Relaxed structures: Ca6IrAg5

Films of Ca6IrAg5 were cut with (010) or (100) faces. Each has the bulk's composition, and bare surfaces. Indices refer to the conventional cell of the ordered crystal (Cmmm). The in-plane lattice was held at the bulk's, and all atoms relaxed.

Ca6IrAg5 (Cmmm), relaxed in PBEsol:
{"group": "Cmmm", "cell": {"a": 5.048, "b": 15.132, "c": 7.251}, "sites": [["Ag", "2c", 0, 0.5, 0.5], ["Ag", "4i", 0, 0.1733, 0], ["Ag", "4j", 0, 0.1707, 0.5], ["Ca", "4k", 0, 0, 0.2325], ["Ca", "8n", 0, 0.3419, 0.2413], ["Ir", "2b", 0, 0.5, 0]]}

Ca6IrAg5 (Cmmm), relaxed in r2SCAN+D3(BJ)-ATM:
{"group": "Cmmm", "cell": {"a": 5.067, "b": 15.201, "c": 7.295}, "sites": [["Ag", "2c", 0, 0.5, 0.5], ["Ag", "4i", 0, 0.1735, 0], ["Ag", "4j", 0, 0.1706, 0.5], ["Ca", "4k", 0, 0, 0.2324], ["Ca", "8n", 0, 0.3419, 0.2413], ["Ir", "2b", 0, 0.5, 0]]}

The (010) surface of Ca6IrAg5 (Cmmm), 7.6 Å film, relaxed in r2SCAN:
12
Lattice="7.3429 0 0 0 5.1029 0 0 0 18.246" pbc="T T F"
Ag 0 2.551 6.637
Ca 1.77 0 6.695
Ca 5.573 0 6.695
Ag 3.671 2.551 6.834
Ir 0 0 9.123
Ag 3.671 0 9.123
Ca 1.688 2.551 9.123
Ca 5.655 2.551 9.123
Ag 3.671 2.551 11.412
Ca 1.77 0 11.551
Ca 5.573 0 11.551
Ag 0 2.551 11.609

The (010) surface of Ca6IrAg5 (Cmmm), 7.6 Å film, relaxed in PBEsol:
12
Lattice="7.251 0 0 0 5.0481 0 0 0 18.246" pbc="T T F"
Ca 1.749 0 6.714
Ca 5.502 0 6.714
Ag 0 2.524 6.675
Ag 3.626 2.524 6.852
Ir 0 0 9.123
Ag 3.626 0 9.123
Ca 1.675 2.524 9.123
Ca 5.576 2.524 9.123
Ag 3.626 2.524 11.394
Ca 1.749 0 11.532
Ca 5.502 0 11.532
Ag 0 2.524 11.571

The (010) surface of Ca6IrAg5 (Cmmm), 7.6 Å film, relaxed in r2SCAN+D3(BJ)-ATM:
12
Lattice="7.2958 0 0 0 5.0676 0 0 0 18.246" pbc="T T F"
Ag 0 2.534 6.649
Ca 1.762 0 6.689
Ca 5.533 0 6.689
Ag 3.648 2.534 6.84
Ir 0 0 9.123
Ag 3.648 0 9.123
Ca 1.681 2.534 9.123
Ca 5.615 2.534 9.123
Ag 3.648 2.534 11.406
Ca 1.762 0 11.557
Ca 5.533 0 11.557
Ag 0 2.534 11.597

The (100) surface of Ca6IrAg5 (Cmmm), 7.6 Å film, relaxed in r2SCAN:
36
Lattice="15.3083 0 0 0 7.3429 0 0 0 18.0481" pbc="T T F"
Ca 2.265 1.741 6.305
Ca 13.043 1.741 6.305
Ca 2.265 5.602 6.305
Ca 13.043 5.602 6.305
Ag 4.961 0 6.572
Ag 10.347 0 6.572
Ca 7.654 1.755 6.641
Ca 7.654 5.588 6.641
Ag 4.939 3.671 6.677
Ag 10.369 3.671 6.677
Ir 0 0 6.781
Ag 0 3.671 6.754
Ag 2.532 0 9.024
Ir 7.654 0 9.024
Ag 12.776 0 9.024
Ca 0 1.712 9.024
Ca 5.107 1.757 9.024
Ca 10.202 1.757 9.024
Ag 2.533 3.671 9.024
Ag 7.654 3.671 9.024
Ag 12.775 3.671 9.024
Ca 0 5.631 9.024
Ca 5.107 5.586 9.024
Ca 10.202 5.586 9.024
Ir 0 0 11.267
Ag 0 3.671 11.294
Ca 7.654 1.755 11.407
Ag 4.939 3.671 11.371
Ag 10.369 3.671 11.371
Ca 7.654 5.588 11.407
Ag 4.961 0 11.476
Ag 10.347 0 11.476
Ca 2.265 1.741 11.743
Ca 13.043 1.741 11.743
Ca 2.265 5.602 11.743
Ca 13.043 5.602 11.743

The (100) surface of Ca6IrAg5 (Cmmm), 7.6 Å film, relaxed in PBEsol:
36
Lattice="15.1323 0 0 0 7.251 0 0 0 18.0481" pbc="T T F"
Ca 2.257 1.721 6.34
Ca 12.875 1.721 6.34
Ca 2.257 5.53 6.34
Ca 12.875 5.53 6.34
Ag 4.918 0 6.595
Ag 10.215 0 6.595
Ca 7.566 1.735 6.652
Ag 0 3.626 6.75
Ag 4.891 3.626 6.708
Ag 10.241 3.626 6.708
Ca 7.566 5.516 6.652
Ir 0 0 6.819
Ag 2.476 0 9.024
Ir 7.566 0 9.024
Ag 12.656 0 9.024
Ca 0 1.717 9.024
Ca 5.048 1.731 9.024
Ca 10.084 1.731 9.024
Ag 2.529 3.626 9.024
Ag 7.566 3.626 9.024
Ag 12.604 3.626 9.024
Ca 0 5.534 9.024
Ca 5.048 5.52 9.024
Ca 10.084 5.52 9.024
Ir 0 0 11.229
Ag 0 3.626 11.298
Ag 4.891 3.626 11.34
Ag 10.241 3.626 11.34
Ca 7.566 1.735 11.396
Ca 7.566 5.516 11.396
Ag 4.918 0 11.453
Ag 10.215 0 11.453
Ca 2.257 1.721 11.708
Ca 12.875 1.721 11.708
Ca 2.257 5.53 11.708
Ca 12.875 5.53 11.708

The (100) surface of Ca6IrAg5 (Cmmm), 7.6 Å film, relaxed in r2SCAN+D3(BJ)-ATM:
36
Lattice="15.1994 0 0 0 7.2958 0 0 0 18.0481" pbc="T T F"
Ca 2.258 1.734 6.305
Ca 12.941 1.734 6.305
Ca 2.258 5.562 6.305
Ca 12.941 5.562 6.305
Ag 4.931 0 6.586
Ag 10.269 0 6.586
Ca 7.6 1.749 6.633
Ca 7.6 5.546 6.633
Ag 4.906 3.648 6.684
Ag 10.293 3.648 6.684
Ir 0 0 6.785
Ag 0 3.648 6.769
Ag 2.518 0 9.024
Ir 7.6 0 9.024
Ag 12.681 0 9.024
Ca 0 1.703 9.024
Ca 5.074 1.749 9.024
Ca 10.125 1.749 9.024
Ag 2.514 3.648 9.024
Ag 7.6 3.648 9.024
Ag 12.685 3.648 9.024
Ca 5.074 5.546 9.024
Ca 10.125 5.546 9.024
Ca 0 5.593 9.024
Ir 0 0 11.263
Ag 0 3.648 11.279
Ca 7.6 1.749 11.415
Ag 4.906 3.648 11.364
Ag 10.293 3.648 11.364
Ca 7.6 5.546 11.415
Ag 4.931 0 11.462
Ag 10.269 0 11.462
Ca 2.258 1.734 11.743
Ca 12.941 1.734 11.743
Ca 2.258 5.562 11.743
Ca 12.941 5.562 11.743
